Relaxed structures: Sn2PtSe6

A uniaxial stress strained Sn2PtSe6 along [11-20]. Positive strain is tensile. Indices refer to the conventional cell of the ordered crystal (P-3m1). The atoms and the rest of the lattice relaxed, so that the only stress is the imposed one.

Sn2PtSe6 (P-3m1), -2.4% uniaxial strain along [11-20], relaxed in PBE+D3(BJ) (GPAW):
{"group": "C2/m", "cell": {"a": 6.651, "b": 3.727, "c": 16.91, "beta": 90.77}, "sites": [["Pt", "2a", 0, 0, 0], ["Se", "4i", 0.1635, 0.5, 0.2254], ["Se", "4i", 0.167, 0.5, 0.9247], ["Se", "4i", 0.1677, 0.5, 0.5838], ["Sn", "4i", 0.0021, 0, 0.679]]}

Sn2PtSe6 (P-3m1), -1.2% uniaxial strain along [11-20], relaxed in PBE+D3(BJ) (GPAW):
{"group": "C2/m", "cell": {"a": 6.633, "b": 3.773, "c": 16.805, "beta": 90.37}, "sites": [["Pt", "2a", 0, 0, 0], ["Se", "4i", 0.1651, 0.5, 0.2248], ["Se", "4i", 0.1669, 0.5, 0.9248], ["Se", "4i", 0.1672, 0.5, 0.584], ["Sn", "4i", 0.001, 0, 0.6794]]}

Sn2PtSe6 (P-3m1), +1.2% uniaxial strain along [11-20], relaxed in PBE+D3(BJ) (GPAW):
{"group": "C2/m", "cell": {"a": 6.593, "b": 3.865, "c": 16.584, "beta": 90.44}, "sites": [["Pt", "2a", 0, 0, 0], ["Se", "4i", 0.1662, 0.5, 0.4158], ["Se", "4i", 0.1668, 0.5, 0.0751], ["Se", "4i", 0.1685, 0.5, 0.7766], ["Sn", "4i", 0.0011, 0, 0.6802]]}

Sn2PtSe6 (P-3m1), +2.4% uniaxial strain along [11-20], relaxed in PBE+D3(BJ) (GPAW):
{"group": "C2/m", "cell": {"a": 6.574, "b": 3.911, "c": 16.453, "beta": 90.84}, "sites": [["Pt", "2a", 0, 0, 0], ["Se", "4i", 0.1661, 0.5, 0.4159], ["Se", "4i", 0.1668, 0.5, 0.0751], ["Se", "4i", 0.1696, 0.5, 0.7773], ["Sn", "4i", 0.0017, 0, 0.6804]]}

Sn2PtSe6 (P-3m1), +2.4% uniaxial strain along [11-20], other dimensions held, relaxed in PBE+D3(BJ) (GPAW):
{"group": "C2/m", "cell": {"a": 6.615, "b": 3.911, "c": 16.674, "beta": 90.0}, "sites": [["Pt", "2a", 0, 0, 0], ["Se", "4i", 0.1632, 0.5, 0.5863], ["Se", "4i", 0.1646, 0.5, 0.926], ["Se", "4i", 0.1687, 0.5, 0.223], ["Sn", "4i", 0.0027, 0, 0.3186]]}
